Computed properties of Mg2HgZnSe4 (I-42m)

The starting structure is a calculated one from the Alexandria database (agm004872761).

How was it computed?
PBEsol: plane-wave DFT (VASP), gave the structure
HSE06: hybrid DFT (VASP), relaxed for itself
PET-OMat-S: machine-learned potential, relaxed for itself
r2SCAN: meta-GGA DFT (GPAW), relaxed for itself

Computing times, on virtual CPUs of a shared AMD EPYC server
Method | k-points | One run
PBEsol (VASP) | 6×6×6 | not given
r2SCAN (GPAW) | 6×6×6 | 5.5 min on 8 CPUs
SCAN+rVV10 (VASP) | 6×6×6 | not given
HSEsol (VASP) | 3×3×3 | not given
HSE06 (VASP) | 3×3×3 | not given
PET-OMat-S | n/a | under 1 s on 1 CPU
One run is the wall time to compute the 8-atom cell from scratch, at fixed geometry with those k-points, plus any analysis of its bands, orbitals and charges, which differs between methods. Semilocal runs correct the energies, forces and stresses of HSEsol (VASP) and HSE06 (VASP) for a coarse k-mesh, and a single run's time leaves them out.

Spin-orbit coupling is left out of the properties listed below, though the crystal holds Hg. The HSE06 k-mesh is coarse, which can put its gap about 0.05 eV off.

Where are the atoms?
data_Mg2HgZnSe4
_symmetry_space_group_name_H-M 'I-42m'
_symmetry_Int_Tables_number 121
_cell_length_a 5.936
_cell_length_b 5.936
_cell_length_c 11.707
_cell_angle_alpha 90
_cell_angle_beta 90
_cell_angle_gamma 90
loop_
_atom_site_label
_atom_site_fract_x
_atom_site_fract_y
_atom_site_fract_z
Mg1 0 0.5 0.25
Zn1 0 0 0.5
Se1 0.2659 0.2659 0.1245
Hg1 0 0 0

Mg has 4 Se at 2.56 Å; Zn has 4 Se at 2.45 Å; Hg has 4 Se at 2.67 Å.

What does the calculation predict?
Property | PBEsol | HSE06 | PET-OMat-S | r2SCAN
Band gap (eV) | 1.09 | 2.10 | n/a | 1.65
Formation energy (eV/atom) | −0.813 | −0.996 | −0.842 | n/a
Volume per atom (Å³) | 25.78 | 26.19 | 26.94 | 26.09
Bulk modulus (GPa) | 52 | n/a | 47 | 53
Harmonic-mean electron mass (m_e) | 0.111 | 0.153 | n/a | n/a
Harmonic-mean hole mass (m_e) | 0.28 | 0.36 | n/a | n/a
Shear modulus (GPa) | 17 | n/a | 18 | 19

In PBEsol the gap is direct; the valence edge is mainly Se p; the conduction edge is mainly Se s and Hg s.

What is known of its stability?
At 0 K, PBEsol finds no imaginary vibration at the zone centre.